Relaxed structures: CdZnTe2

One point defect at a time was put into CdZnTe2: Te vacancy (site 4 of 4); Zn vacancy (site 1 of 2); Cu interstitial. The perfect cell has 32 atoms. Its lattice was held, and the atoms relaxed.

CdZnTe2 (P1), relaxed in r2SCAN:
32
Lattice="-7.4118 -6.6929 -0.0134 -6.0779 2.231 -7.6888 8.7457 -2.231 -7.662" pbc="T T T"
Zn -4.722 -6.693 -15.324
Zn -1.409 -4.462 -13.484
Te 1.216 0 -13.102
Cd -5.437 -4.462 -11.561
Cd 1.974 -2.231 -11.547
Te -2.641 -4.462 -11.144
Te 4.771 -2.231 -11.13
Te -2.641 0 -11.144
Cd -9.416 -4.462 -9.556
Cd -2.004 -6.693 -9.542
Cd -2.004 -2.231 -9.542
Te 0.772 -6.693 -8.984
Te -6.64 -4.462 -8.997
Te 0.772 -2.231 -8.984
Zn -6.056 -6.693 -7.648
Zn 1.356 -4.462 -7.635
Zn -6.056 -2.231 -7.648
Te -3.455 -6.693 -7.106
Te -10.867 -4.462 -7.119
Te 3.957 -4.462 -7.092
Te -3.455 -2.231 -7.106
Zn -2.743 -4.462 -5.809
Zn 4.669 -2.231 -5.795
Zn -2.743 0 -5.809
Te -0.118 -4.462 -5.426
Te -7.529 -2.231 -5.44
Te -0.118 0 -5.426
Cd -6.771 -4.462 -3.885
Cd 0.64 -2.231 -3.872
Te -3.975 -4.462 -3.468
Cd -3.338 -2.231 -1.867
Te -0.562 -2.231 -1.309

CdZnTe2 (P1), relaxed in PBEsol:
32
Lattice="-7.3447 -6.6359 -0.0112 -6.0208 2.212 -7.61 8.6687 -2.212 -7.5877" pbc="T T T"
Zn -4.676 -6.636 -15.171
Zn -1.39 -4.424 -13.35
Te 1.213 0 -12.967
Cd -5.385 -4.424 -11.441
Cd 1.96 -2.212 -11.43
Te -2.616 -4.424 -11.029
Te 4.728 -2.212 -11.018
Te -2.616 0 -11.029
Cd -9.33 -4.423 -9.459
Cd -1.985 -6.635 -9.448
Cd -1.985 -2.211 -9.448
Te 0.764 -6.636 -8.896
Te -6.581 -4.424 -8.907
Te 0.764 -2.212 -8.896
Zn -6 -6.636 -7.572
Zn 1.345 -4.424 -7.561
Zn -6 -2.212 -7.572
Te -3.419 -6.636 -7.035
Te -10.764 -4.424 -7.046
Te 3.925 -4.424 -7.024
Te -3.419 -2.212 -7.035
Zn -2.714 -4.424 -5.751
Zn -2.714 0 -5.751
Zn 4.631 -2.212 -5.74
Te -0.111 -4.424 -5.368
Te -7.456 -2.212 -5.379
Te -0.111 0 -5.368
Cd -6.709 -4.424 -3.843
Cd 0.636 -2.212 -3.831
Te -3.94 -4.424 -3.43
Cd -3.309 -2.211 -1.849
Te -0.56 -2.212 -1.297

A neutral Te vacancy (site 4 of 4) in CdZnTe2 (P1), 32-atom cell, relaxed in r2SCAN:
31
Lattice="-7.4118 -6.6929 -0.0134 -6.0779 2.231 -7.6888 8.7457 -2.231 -7.662" pbc="T T T"
Zn -1.424 -4.412 -13.432
Te 1.197 0.01 -13.11
Cd -5.342 -4.466 -11.551
Cd 2.04 -2.278 -11.591
Te -2.645 -0.002 -11.215
Te -2.583 -4.565 -11.091
Te 4.828 -2.12 -11.128
Cd -1.053 -6.709 -9.689
Cd -9.466 -4.418 -9.654
Cd -2.074 -2.251 -9.592
Te -6.682 -4.458 -9.048
Te 0.735 -2.12 -9.039
Zn -5.949 -6.62 -7.658
Zn -6.099 -2.294 -7.62
Zn -5.942 1.71 -7.401
Te -3.279 -6.676 -7.345
Zn 1.396 -3.943 -7.331
Te -10.836 -4.462 -7.144
Te 3.933 -4.46 -7.149
Te -3.485 -2.24 -7.126
Zn 4.63 -2.159 -5.901
Zn -2.932 -4.525 -5.82
Zn -2.688 -0.053 -5.8
Te -0.223 -4.482 -5.384
Te -7.549 -2.302 -5.395
Te -0.065 0.089 -5.43
Cd 0.632 -2.174 -3.929
Te -4.306 -4.483 -3.505
Cd -7.333 -4.483 -3.352
Cd -3.458 -2.247 -2.031
Te -0.654 -2.34 -1.377

A neutral Te vacancy (site 4 of 4) in CdZnTe2 (P1), 32-atom cell, relaxed in PBEsol:
31
Lattice="-7.3447 -6.6359 -0.0112 -6.0208 2.212 -7.61 8.6687 -2.212 -7.5877" pbc="T T T"
Zn -1.403 -4.376 -13.298
Te 1.189 0.01 -12.972
Cd 2.032 -2.255 -11.477
Cd -5.29 -4.43 -11.43
Te -2.62 0 -11.104
Te -2.552 -4.541 -10.969
Te 4.794 -2.089 -11.009
Cd -1.061 -6.653 -9.552
Cd -9.381 -4.376 -9.56
Cd -2.052 -2.232 -9.504
Te -6.625 -4.417 -8.956
Te 0.728 -2.092 -8.957
Zn -5.888 -6.562 -7.584
Zn -6.038 -2.269 -7.539
Te -3.228 -6.619 -7.29
Zn 1.378 -3.927 -7.273
Zn -5.892 1.715 -7.345
Te -10.725 -4.422 -7.07
Te 3.908 -4.428 -7.083
Te -3.443 -2.218 -7.057
Zn -2.901 -4.485 -5.759
Zn 4.591 -2.147 -5.848
Zn -2.656 -0.047 -5.744
Te -0.052 0.102 -5.365
Te -0.224 -4.449 -5.322
Te -7.47 -2.295 -5.321
Cd 0.626 -2.16 -3.893
Te -4.291 -4.446 -3.475
Cd -7.281 -4.447 -3.3
Cd -3.431 -2.232 -2.019
Te -0.656 -2.327 -1.372

A neutral Zn vacancy (site 1 of 2) in CdZnTe2 (P1), 32-atom cell, relaxed in r2SCAN:
31
Lattice="-7.4118 -6.6929 -0.0134 -6.0779 2.231 -7.6888 8.7457 -2.231 -7.662" pbc="T T T"
Zn -1.414 -4.513 -13.532
Te 1.256 -0.009 -13.271
Cd -5.468 -4.547 -11.626
Cd 1.958 -2.15 -11.602
Te -2.658 -4.462 -11.163
Te 4.771 -2.241 -11.12
Te -2.653 0.016 -11.137
Cd -1.929 -6.68 -9.552
Cd -9.445 -4.461 -9.467
Cd -2.021 -2.23 -9.542
Te -6.638 -4.483 -9.025
Te 0.77 -2.207 -9.008
Te 0.8 -6.752 -8.893
Te -6.592 0.052 -8.904
Zn 1.339 -4.479 -7.709
Zn -6.067 -2.219 -7.7
Zn -6.057 -6.688 -7.629
Te -3.446 -6.7 -7.11
Te -10.985 -4.467 -7.131
Te 3.953 -4.46 -7.094
Te -3.453 -2.227 -7.091
Zn -2.737 -4.469 -5.802
Zn 4.722 -2.237 -5.774
Zn -2.745 0.071 -5.825
Te -0.107 -4.463 -5.432
Te -7.523 -2.23 -5.448
Te -0.107 0.008 -5.391
Cd -6.812 -4.425 -3.792
Cd 0.592 -2.249 -3.794
Te -3.978 -4.475 -3.454
Cd -3.251 -2.248 -1.847

A neutral Zn vacancy (site 1 of 2) in CdZnTe2 (P1), 32-atom cell, relaxed in PBEsol:
31
Lattice="-7.3447 -6.6359 -0.0112 -6.0208 2.212 -7.61 8.6687 -2.212 -7.5877" pbc="T T T"
Zn -1.404 -4.487 -13.405
Te 1.29 -0.011 -13.195
Cd -5.417 -4.523 -11.512
Cd 1.938 -2.126 -11.497
Te -2.632 -4.431 -11.049
Te 4.726 -2.224 -11.009
Te -2.623 0.021 -11.028
Cd -1.897 -6.627 -9.456
Cd -2.004 -2.21 -9.451
Cd -9.371 -4.422 -9.358
Te -6.587 -4.441 -8.94
Te 0.763 -2.194 -8.926
Te 0.806 -6.746 -8.768
Te -6.516 0.104 -8.782
Zn -6.002 -6.63 -7.555
Zn 1.326 -4.452 -7.637
Zn -6.016 -2.189 -7.626
Te -10.949 -4.431 -7.07
Te -3.406 -6.643 -7.04
Te 3.924 -4.423 -7.024
Te -3.421 -2.206 -7.021
Zn -2.723 0.079 -5.774
Zn -2.706 -4.43 -5.741
Zn 4.705 -2.217 -5.721
Te -0.095 -4.423 -5.366
Te -7.457 -2.218 -5.387
Te -0.106 0.014 -5.332
Cd -6.754 -4.388 -3.732
Cd 0.587 -2.221 -3.743
Te -3.944 -4.432 -3.409
Cd -3.208 -2.224 -1.824

A neutral Cu interstitial in CdZnTe2 (P1), 32-atom cell, relaxed in r2SCAN:
33
Lattice="-7.4118 -6.6929 -0.0134 -6.0779 2.231 -7.6888 8.7457 -2.231 -7.662" pbc="T T T"
Zn 2.633 -0.07 -15.297
Zn -1.456 -4.527 -13.451
Te 1.179 -0.074 -13.083
Cd -5.491 -4.535 -11.547
Cd 1.903 -2.306 -11.524
Te -2.703 -4.503 -11.136
Te 4.688 -2.302 -11.088
Te -2.681 -0.044 -11.137
Cd -2.053 -6.734 -9.545
Cd -9.43 -4.538 -9.47
Cd -2.049 -2.316 -9.483
Te 0.723 -6.767 -8.955
Te -6.66 -4.536 -8.972
Te 0.734 -2.298 -8.954
Te -6.672 -0.073 -8.976
Zn 1.312 -4.531 -7.625
Zn -6.116 -2.306 -7.628
Zn 1.301 -0.073 -7.613
Te -10.936 -4.511 -7.089
Te 3.903 -4.546 -7.065
Te -3.527 -2.3 -7.072
Te -3.505 -6.76 -7.049
Zn -2.76 -4.502 -5.791
Zn 4.651 -2.333 -5.793
Zn -2.916 -0.057 -5.781
Te -0.146 -4.531 -5.413
Te -7.578 -2.303 -5.423
Te -0.219 -0.06 -5.421
Cu -5.047 -6.765 -4.7
Cd 0.565 -2.308 -3.852
Cd -6.849 -4.511 -3.848
Te -4.017 -4.559 -3.452
Cd -3.377 -2.277 -1.816

A neutral Cu interstitial in CdZnTe2 (P1), 32-atom cell, relaxed in PBEsol:
33
Lattice="-7.3447 -6.6359 -0.0112 -6.0208 2.212 -7.61 8.6687 -2.212 -7.5877" pbc="T T T"
Zn 2.611 -0.072 -15.152
Zn -1.433 -4.49 -13.314
Te 1.181 -0.072 -12.947
Cd -5.441 -4.494 -11.424
Cd 1.875 -2.286 -11.402
Te -2.678 -4.456 -11.019
Te 4.633 -2.289 -10.965
Te -2.649 -0.042 -11.026
Cd -2.027 -6.675 -9.464
Cd -9.337 -4.506 -9.374
Cd -2.032 -2.289 -9.381
Te 0.717 -6.709 -8.87
Te -6.595 -4.503 -8.874
Te 0.724 -2.27 -8.856
Te -6.611 -0.074 -8.895
Zn 1.301 -4.492 -7.554
Zn -6.064 -2.284 -7.555
Zn 1.3 -0.07 -7.513
Te -3.455 -6.702 -6.98
Te -10.833 -4.471 -7.019
Te 3.872 -4.511 -6.996
Te -3.495 -2.283 -6.996
Zn -2.721 -4.466 -5.728
Zn 4.618 -2.314 -5.74
Zn -2.915 -0.056 -5.719
Te -7.501 -2.286 -5.359
Te -0.241 -0.054 -5.365
Te -0.13 -4.487 -5.35
Cu -5.01 -6.708 -4.692
Cd -6.776 -4.484 -3.81
Cd 0.572 -2.269 -3.822
Te -3.976 -4.532 -3.414
Cd -3.348 -2.268 -1.798
